Relaxed structures: RuCo3GeSi3

Biaxial strain was applied to RuCo3GeSi3 in the (0001) plane. Positive strain is tensile. Indices refer to the conventional cell of the ordered crystal (R3). The atoms and the rest of the lattice relaxed, so that the only stress is the imposed one.

RuCo3GeSi3 (R3), spin-polarized, relaxed in PBEsol (Quantum ESPRESSO):
{"group": "R3", "cell": {"a": 6.352, "c": 7.931}, "sites": [["Co", "9b", 0.0195, 0.7665, 0.6175], ["Ge", "3a", 0, 0, 0.8372], ["Ru", "3a", 0, 0, 0.142], ["Si", "9b", 0.1118, 0.4043, 0.0561]]}

RuCo3GeSi3 (R3), spin-polarized, relaxed in LDA (VASP):
{"group": "R3", "cell": {"a": 6.324, "c": 7.89}, "sites": [["Co", "9b", 0.0195, 0.7661, 0.6175], ["Ge", "3a", 0, 0, 0.8365], ["Ru", "3a", 0, 0, 0.1419], ["Si", "9b", 0.1121, 0.4044, 0.0564]]}

RuCo3GeSi3 (R3), -1% biaxial strain in the (0001) plane, spin-polarized, relaxed in PBEsol (Quantum ESPRESSO):
{"group": "R3", "cell": {"a": 6.289, "c": 7.997}, "sites": [["Co", "9b", 0.0207, 0.7682, 0.6172], ["Ge", "3a", 0, 0, 0.8382], ["Ru", "3a", 0, 0, 0.142], ["Si", "9b", 0.1121, 0.405, 0.056]]}

RuCo3GeSi3 (R3), -1% biaxial strain in the (0001) plane, spin-polarized, relaxed in LDA (VASP):
{"group": "R3", "cell": {"a": 6.26, "c": 7.959}, "sites": [["Co", "9b", 0.0208, 0.7681, 0.6172], ["Ge", "3a", 0, 0, 0.8377], ["Ru", "3a", 0, 0, 0.1419], ["Si", "9b", 0.1125, 0.4052, 0.0563]]}

RuCo3GeSi3 (R3), -2% biaxial strain in the (0001) plane, spin-polarized, relaxed in PBEsol (Quantum ESPRESSO):
{"group": "R3", "cell": {"a": 6.225, "c": 8.066}, "sites": [["Co", "9b", 0.0219, 0.7696, 0.617], ["Ge", "3a", 0, 0, 0.8391], ["Ru", "3a", 0, 0, 0.1421], ["Si", "9b", 0.1124, 0.4056, 0.056]]}

RuCo3GeSi3 (R3), -2% biaxial strain in the (0001) plane, spin-polarized, relaxed in LDA (VASP):
{"group": "R3", "cell": {"a": 6.197, "c": 8.032}, "sites": [["Co", "9b", 0.0221, 0.7698, 0.6169], ["Ge", "3a", 0, 0, 0.8387], ["Ru", "3a", 0, 0, 0.1421], ["Si", "9b", 0.1128, 0.4059, 0.0562]]}

RuCo3GeSi3 (R3), -3% biaxial strain in the (0001) plane, spin-polarized, relaxed in PBEsol (Quantum ESPRESSO):
{"group": "R3", "cell": {"a": 6.162, "c": 8.14}, "sites": [["Co", "9b", 0.0231, 0.771, 0.6167], ["Ge", "3a", 0, 0, 0.8399], ["Ru", "3a", 0, 0, 0.1422], ["Si", "9b", 0.1126, 0.4062, 0.0559]]}

RuCo3GeSi3 (R3), -3% biaxial strain in the (0001) plane, spin-polarized, relaxed in LDA (VASP) (doubtful):
{"group": "R3", "cell": {"a": 6.134, "c": 8.11}, "sites": [["Co", "9b", 0.0234, 0.7714, 0.6166], ["Ge", "3a", 0, 0, 0.8396], ["Ru", "3a", 0, 0, 0.1423], ["Si", "9b", 0.113, 0.4065, 0.0561]]}

RuCo3GeSi3 (R3), -3% biaxial strain in the (0001) plane, other dimensions held, spin-polarized, relaxed in PBEsol (Quantum ESPRESSO):
{"group": "R3", "cell": {"a": 6.162, "c": 7.931}, "sites": [["Co", "9b", 0.0244, 0.7703, 0.6165], ["Ge", "3a", 0, 0, 0.8392], ["Ru", "3a", 0, 0, 0.1434], ["Si", "9b", 0.1112, 0.4057, 0.056]]}

RuCo3GeSi3 (R3), -3% biaxial strain in the (0001) plane, other dimensions held, spin-polarized, relaxed in LDA (VASP) (doubtful):
{"group": "R3", "cell": {"a": 6.134, "c": 7.89}, "sites": [["Co", "9b", 0.0248, 0.7704, 0.6164], ["Ge", "3a", 0, 0, 0.8387], ["Ru", "3a", 0, 0, 0.1435], ["Si", "9b", 0.1115, 0.406, 0.0562]]}
